Relaxed structures from a DFT study of Au on Si's site in GeSi (F-43m); ordered model

They can include metastable forms, forms that only their symmetry keeps from distorting, and reference structures, such as a clean host or a free molecule. Many lattices were held, and may come from another functional.

A supercell with the defect (1 Au, 32 Ge and 31 Si atoms, charge -1), relaxed in r2SCAN:
64
Lattice="0 11.1066 0 -11.1066 0 0 0 0 11.1066" pbc="T T T"
Ge -5.591 0.02 0.018
Ge -2.739 2.764 0.018
Ge -5.548 5.547 0.01
Ge -2.781 8.344 0.01
Au -9.718 1.393 1.39
Si -4.165 1.392 1.389
Si -6.98 4.157 1.365
Si -1.35 4.157 1.414
Si -9.718 6.945 1.389
Si -4.165 6.946 1.39
Si -6.979 9.734 1.414
Si -1.35 9.734 1.365
Ge -2.739 0.021 2.761
Ge -5.591 2.764 2.761
Ge -11.04 2.851 2.848
Ge -2.782 5.547 2.769
Ge -8.327 5.561 2.782
Ge -5.548 8.344 2.769
Ge -0.002 8.33 2.782
Ge -8.396 11.04 2.848
Si -4.179 4.15 4.147
Si -4.151 9.741 4.147
Si -6.979 1.368 4.155
Si -1.351 1.417 4.155
Si -9.718 4.225 4.223
Si -1.399 6.94 4.163
Si -6.931 6.951 4.163
Si -9.718 9.666 4.222
Ge -5.548 0.013 5.545
Ge -2.782 2.772 5.544
Ge -5.547 5.55 5.547
Ge -2.783 8.341 5.547
Ge -0.002 0 5.558
Ge -8.327 2.785 5.559
Ge -0.009 5.585 5.582
Ge -8.321 8.307 5.582
Si -9.718 1.392 6.943
Si -4.165 1.392 6.943
Si -6.931 4.166 6.948
Si -1.399 4.166 6.937
Si -9.718 6.945 6.943
Si -4.165 6.946 6.943
Si -6.931 9.725 6.937
Si -1.398 9.725 6.948
Ge -8.328 0 8.327
Ge -2.781 0.012 8.341
Ge -5.548 2.772 8.341
Ge -0.003 2.785 8.327
Ge -8.321 5.584 8.304
Ge -2.783 5.55 8.338
Ge -5.547 8.341 8.338
Ge -0.008 8.306 8.304
Si -6.979 1.416 9.731
Si -1.35 1.368 9.731
Si -9.718 4.225 9.663
Si -4.151 4.15 9.739
Si -6.931 6.94 9.723
Si -1.399 6.951 9.723
Si -9.718 9.666 9.663
Si -4.178 9.741 9.738
Ge -8.396 2.851 11.037
Ge -11.04 11.041 11.037
Ge -0.003 5.561 11.103
Ge -8.327 8.33 11.104

A supercell with the defect (1 Au, 108 Ge and 107 Si atoms, charge -1), relaxed in r2SCAN:
216
Lattice="0 16.6599 0 -16.6599 0 0 0 0 16.6599" pbc="T T T"
Ge -11.165 0.023 0.005
Ge -5.54 0.006 0.004
Ge -8.342 2.774 0.003
Ge -2.711 2.757 0.02
Ge -5.538 5.538 0.004
Ge -11.11 5.562 0.007
Ge -13.88 8.331 -0.002
Ge -8.318 8.327 0.001
Ge -2.78 8.33 -0.001
Ge -5.56 11.109 0.001
Ge -8.341 13.898 0
Ge -2.773 13.876 0.008
Si -12.536 4.17 1.346
Au -15.284 1.408 1.368
Si -9.747 1.39 1.387
Si -4.137 1.386 1.391
Si -1.317 4.14 1.421
Si -6.942 4.156 1.389
Si -15.27 6.945 1.39
Si -9.712 6.945 1.382
Si -4.157 6.933 1.392
Si -12.491 9.717 1.388
Si -6.942 9.719 1.386
Si -1.393 9.717 1.389
Si -15.274 12.489 1.388
Si -9.727 12.504 1.387
Si -4.17 12.491 1.384
Si -12.567 15.294 1.397
Si -6.942 15.28 1.388
Si -1.348 15.266 1.357
Ge -8.341 0.008 2.769
Ge -2.715 0.014 2.762
Ge -11.165 2.771 2.753
Ge -5.54 2.772 2.771
Ge -8.341 5.542 2.773
Ge -2.751 5.541 2.773
Ge -13.882 5.559 2.78
Ge -11.097 8.333 2.776
Ge -5.558 8.322 2.777
Ge -0.001 8.332 2.777
Ge -13.882 11.104 2.775
Ge -8.327 11.116 2.775
Ge -2.788 11.101 2.776
Ge -11.133 13.897 2.768
Ge -5.542 13.897 2.773
Ge -0.01 13.865 2.782
Ge -16.559 2.838 2.894
Ge -14.005 16.578 2.859
Si -12.567 1.379 4.142
Si -9.75 4.149 4.147
Si -4.134 15.29 4.146
Si -6.942 1.389 4.157
Si -1.348 1.419 4.171
Si -4.151 4.158 4.163
Si -15.27 4.254 4.25
Si -12.492 6.947 4.161
Si -6.948 6.929 4.162
Si -1.39 6.949 4.173
Si -15.273 9.718 4.166
Si -9.712 9.722 4.163
Si -4.178 9.716 4.165
Si -12.499 12.493 4.168
Si -6.94 12.51 4.159
Si -1.398 12.482 4.166
Si -15.3 15.194 4.243
Si -9.738 15.282 4.155
Ge -11.133 0.009 5.539
Ge -5.542 0.004 5.539
Ge -8.341 2.776 5.538
Ge -5.549 5.546 5.546
Ge -8.339 13.894 5.543
Ge -13.889 2.794 5.569
Ge -2.773 2.768 5.561
Ge -11.109 5.552 5.55
Ge -0.005 5.613 5.611
Ge -13.881 8.334 5.554
Ge -8.327 8.328 5.551
Ge -2.786 8.334 5.553
Ge -11.101 11.107 5.551
Ge -5.561 11.113 5.55
Ge -0.004 11.101 5.556
Ge -13.883 13.836 5.6
Ge -2.776 13.886 5.551
Ge -0.01 16.654 5.572
Si -15.274 1.389 6.948
Si -9.727 1.389 6.933
Si -4.17 1.393 6.946
Si -6.947 4.161 6.932
Si -1.392 4.17 6.947
Si -9.718 6.939 6.938
Si -4.169 6.938 6.94
Si -12.493 9.721 6.94
Si -6.943 9.719 6.94
Si -1.394 9.716 6.944
Si -9.717 12.499 6.938
Si -4.169 12.498 6.938
Si -12.499 15.269 6.944
Si -6.94 15.277 6.927
Si -12.489 4.166 6.953
Si -15.267 6.975 6.977
Si -15.279 12.468 6.969
Si -1.398 15.27 6.954
Ge -13.882 0.001 8.333
Ge -8.327 0.001 8.32
Ge -2.788 0 8.336
Ge -11.098 2.779 8.336
Ge -5.56 2.775 8.327
Ge -0.002 2.779 8.333
Ge -13.88 5.558 8.337
Ge -8.326 5.553 8.325
Ge -2.782 5.552 8.334
Ge -11.104 8.329 8.326
Ge -5.553 8.33 8.329
Ge -0.004 8.345 8.346
Ge -13.881 11.097 8.34
Ge -8.331 11.108 8.329
Ge -2.78 11.109 8.327
Ge -11.101 13.886 8.33
Ge -5.561 13.886 8.323
Ge -0.004 13.88 8.335
Si -12.491 1.388 9.72
Si -6.942 1.391 9.718
Si -1.393 1.388 9.719
Si -15.271 4.166 9.72
Si -9.706 4.165 9.722
Si -4.173 4.163 9.719
Si -12.489 6.943 9.721
Si -6.941 6.941 9.719
Si -1.392 6.94 9.72
Si -15.27 9.72 9.717
Si -9.719 9.719 9.718
Si -4.165 9.718 9.719
Si -12.493 12.496 9.716
Si -6.943 12.496 9.718
Si -1.394 12.493 9.721
Si -15.273 15.27 9.719
Si -9.712 15.274 9.715
Si -4.178 15.271 9.72
Ge -11.097 0.001 11.104
Ge -5.558 0 11.115
Ge -0.001 0 11.105
Ge -13.88 2.778 11.106
Ge -8.318 2.776 11.11
Ge -2.78 2.777 11.107
Ge -11.098 5.553 11.104
Ge -5.554 5.552 11.111
Ge 0 5.555 11.106
Ge -13.879 8.345 11.091
Ge -8.33 8.33 11.107
Ge -2.779 8.327 11.109
Ge -11.104 11.11 11.107
Ge -5.553 11.107 11.107
Ge -0.004 11.09 11.091
Ge -13.881 13.882 11.103
Ge -8.327 13.886 11.109
Ge -2.786 13.884 11.103
Si -15.27 1.387 12.491
Si -9.712 1.395 12.491
Si -4.157 1.384 12.504
Si -12.491 4.171 12.49
Si -6.932 4.16 12.507
Si -1.387 4.159 12.495
Si -9.712 6.938 12.499
Si -4.164 6.937 12.5
Si -15.271 6.972 12.464
Si -12.489 9.716 12.493
Si -6.941 9.718 12.496
Si -1.392 9.716 12.497
Si -15.267 12.459 12.461
Si -9.718 12.499 12.497
Si -4.169 12.496 12.499
Si -12.492 15.275 12.49
Si -6.948 15.275 12.507
Si -1.39 15.264 12.487
Ge -13.878 5.605 13.831
Ge -0.005 13.826 13.824
Ge -8.341 0.004 13.895
Ge -2.751 0.003 13.895
Ge -16.647 2.783 13.883
Ge -11.11 2.769 13.874
Ge -5.538 2.773 13.899
Ge -8.329 5.546 13.891
Ge -2.77 5.549 13.888
Ge -11.098 8.332 13.883
Ge -5.554 8.326 13.885
Ge 0 8.33 13.881
Ge -13.88 11.1 13.878
Ge -8.326 11.111 13.884
Ge -2.782 11.103 13.884
Ge -11.109 13.886 13.884
Ge -5.549 13.89 13.89
Ge -13.882 16.657 13.877
Si -15.255 4.236 15.2
Si -15.27 15.186 15.182
Si -12.536 1.43 15.267
Si -6.942 1.388 15.281
Si -1.317 1.355 15.297
Si -4.128 4.144 15.293
Si -9.732 4.163 15.273
Si -12.491 6.947 15.265
Si -6.932 6.929 15.276
Si -1.387 6.941 15.277
Si -15.271 9.716 15.271
Si -9.706 9.715 15.272
Si -4.173 9.718 15.273
Si -12.489 12.484 15.27
Si -6.947 12.505 15.275
Si -1.392 12.489 15.266
Si -9.75 15.29 15.288
Si -4.151 15.273 15.278
Ge -13.945 2.855 16.581
Ge -13.889 13.867 16.642
Ge -16.559 16.542 16.599
Ge -16.647 5.553 16.654
Ge -11.098 11.101 16.657
Ge -0.002 11.103 16.658

A supercell with the defect (1 Au, 32 Ge and 31 Si atoms, charge -1), relaxed in HSE06 with r2SCAN's correction to the forces for the k-mesh:
64
Lattice="0 11.0927 0 -11.0927 0 0 0 0 11.0927" pbc="T T T"
Ge -5.588 0.019 0.017
Ge -2.731 2.755 0.018
Ge -5.538 5.536 0.007
Ge -2.778 8.333 0.008
Au -9.704 1.387 1.387
Si -4.161 1.386 1.387
Si -6.974 4.148 1.36
Si -1.345 4.145 1.414
Si -9.707 6.931 1.387
Si -4.16 6.933 1.389
Si -6.976 9.718 1.413
Si -1.347 9.717 1.362
Ge -2.733 0.018 2.755
Ge -5.588 2.756 2.753
Ge -11.016 2.851 2.85
Ge -2.779 5.534 2.763
Ge -8.314 5.554 2.776
Ge -5.541 8.334 2.763
Ge -0.005 8.312 2.777
Ge -8.397 11.011 2.855
Si -6.976 1.36 4.148
Si -1.347 1.411 4.149
Si -4.177 4.138 4.14
Si -4.145 9.725 4.142
Si -9.699 4.221 4.224
Si -6.921 6.939 4.157
Si -1.4 6.924 4.158
Si -9.716 9.638 4.227
Ge -5.541 0.01 5.532
Ge -2.778 2.765 5.533
Ge -5.539 5.54 5.537
Ge -2.778 8.327 5.539
Ge -8.314 2.779 5.552
Ge -0.009 5.575 5.574
Ge -8.308 8.29 5.576
Ge -0.005 11.088 5.553
Si -9.707 1.386 6.934
Si -4.16 1.384 6.933
Si -6.92 4.156 6.94
Si -1.4 4.156 6.927
Si -9.709 6.933 6.933
Si -4.161 6.932 6.934
Si -6.921 9.709 6.927
Si -1.4 9.708 6.942
Ge -2.778 0.01 8.332
Ge -5.538 2.766 8.33
Ge -0.005 2.779 8.312
Ge -2.779 5.541 8.325
Ge -8.308 5.578 8.288
Ge -5.539 8.328 8.325
Ge -0.009 8.292 8.291
Ge -8.314 11.09 8.312
Si -9.714 4.225 9.641
Si -9.699 9.642 9.645
Si -6.974 1.413 9.717
Si -1.345 1.36 9.72
Si -4.142 4.139 9.728
Si -6.921 6.926 9.71
Si -1.4 6.939 9.71
Si -4.177 9.726 9.728
Ge -8.393 2.855 11.01
Ge -11.016 11.017 11.015
Ge -0.005 5.553 11.087
Ge -8.314 8.313 11.088

A supercell with the defect (1 Au, 32 Ge and 31 Si atoms, charge -1), relaxed in PBEsol with r2SCAN's correction to the forces for the k-mesh:
64
Lattice="0 11.1205 0 -11.1205 0 0 0 0 11.1205" pbc="T T T"
Ge -5.598 0.018 0.016
Ge -2.741 2.764 0.016
Ge -5.554 5.55 0.009
Ge -2.785 8.352 0.009
Au -9.731 1.389 1.391
Si -4.171 1.389 1.391
Si -6.989 4.156 1.366
Si -1.353 4.156 1.415
Si -9.731 6.95 1.391
Si -4.171 6.95 1.391
Si -6.989 9.743 1.415
Si -1.353 9.743 1.366
Ge -2.741 0.018 2.763
Ge -11.053 2.844 2.843
Ge -5.598 2.764 2.763
Ge -8.338 5.563 2.784
Ge -2.785 5.55 2.77
Ge -0.002 8.339 2.784
Ge -5.554 8.352 2.77
Ge -8.407 11.058 2.843
Si -6.989 1.365 4.158
Si -1.353 1.414 4.158
Si -4.184 4.15 4.151
Si -9.734 4.226 4.227
Si -1.402 6.945 4.166
Si -6.939 6.955 4.166
Si -9.728 9.674 4.227
Si -4.158 9.75 4.151
Ge -5.554 0.01 5.549
Ge -2.785 2.771 5.549
Ge -8.338 2.785 5.562
Ge -5.553 5.553 5.552
Ge -0.011 5.589 5.588
Ge -8.329 8.313 5.588
Ge -2.787 8.349 5.552
Ge -0.002 11.117 5.562
Si -1.402 4.165 6.946
Si -6.939 9.734 6.946
Si -9.731 1.389 6.951
Si -4.171 1.389 6.951
Si -6.939 4.165 6.956
Si -9.731 6.95 6.951
Si -4.171 6.95 6.951
Si -1.402 9.734 6.956
Ge -0.002 2.785 8.337
Ge -8.329 5.589 8.312
Ge -2.787 5.553 8.348
Ge -5.553 8.349 8.348
Ge -0.011 8.313 8.312
Ge -8.338 11.117 8.337
Ge -2.785 0.01 8.351
Ge -5.554 2.771 8.351
Si -6.989 1.414 9.744
Si -1.353 1.365 9.744
Si -9.728 4.226 9.675
Si -6.939 6.945 9.735
Si -1.402 6.955 9.735
Si -9.734 9.674 9.675
Si -4.158 4.15 9.751
Si -4.184 9.75 9.751
Ge -8.407 2.844 11.056
Ge -0.002 5.563 11.116
Ge -8.338 8.339 11.116
Ge -11.053 11.058 11.056
